Relaxed structures: Ta3VMn4Co8

Biaxial strain was applied to Ta3VMn4Co8 in the (111) plane. Positive strain is tensile. The atoms and the rest of the lattice relaxed, so that the only stress is the imposed one.

Ta3VMn4Co8 (Pm-3m), spin-polarized, relaxed in PBEsol:
{"group": "Pm-3m", "cell": {"a": 5.825}, "sites": [["Co", "8g", 0.2447, 0.2447, 0.2447], ["Mn", "1b", 0.5, 0.5, 0.5], ["Mn", "3d", 0, 0, 0.5], ["Ta", "3c", 0, 0.5, 0.5], ["V", "1a", 0, 0, 0]]}

Ta3VMn4Co8 (Pm-3m), +0.5% biaxial strain in the (111) plane, spin-polarized, relaxed in PBEsol:
{"group": "R-3m", "cell": {"a": 8.279, "c": 10.053}, "sites": [["Co", "6c", 0, 0, 0.245], ["Co", "18h", 0.007, 0.5035, 0.7481], ["Mn", "3b", 0, 0, 0.5], ["Mn", "9d", 0, 0.5, 0.5], ["Ta", "9e", 0, 0.5, 0], ["V", "3a", 0, 0, 0]]}

Ta3VMn4Co8 (Pm-3m), +1% biaxial strain in the (111) plane, spin-polarized, relaxed in PBEsol:
{"group": "R-3m", "cell": {"a": 8.321, "c": 10.017}, "sites": [["Co", "6c", 0, 0, 0.2452], ["Co", "18h", 0.0069, 0.5035, 0.748], ["Mn", "3b", 0, 0, 0.5], ["Mn", "9d", 0, 0.5, 0.5], ["Ta", "9e", 0, 0.5, 0], ["V", "3a", 0, 0, 0]]}

Ta3VMn4Co8 (Pm-3m), +1.5% biaxial strain in the (111) plane, spin-polarized, relaxed in PBEsol:
{"group": "R-3m", "cell": {"a": 8.362, "c": 9.985}, "sites": [["Co", "6c", 0, 0, 0.2454], ["Co", "18h", 0.0069, 0.5034, 0.7479], ["Mn", "3b", 0, 0, 0.5], ["Mn", "9d", 0, 0.5, 0.5], ["Ta", "9e", 0, 0.5, 0], ["V", "3a", 0, 0, 0]]}

Ta3VMn4Co8 (Pm-3m), +1.5% biaxial strain in the (111) plane, other dimensions held, spin-polarized, relaxed in PBEsol:
{"group": "R-3m", "cell": {"a": 8.362, "c": 10.09}, "sites": [["Co", "6c", 0, 0, 0.2453], ["Co", "18h", 0.0067, 0.5034, 0.7481], ["Mn", "3b", 0, 0, 0.5], ["Mn", "9d", 0, 0.5, 0.5], ["Ta", "9e", 0, 0.5, 0], ["V", "3a", 0, 0, 0]]}
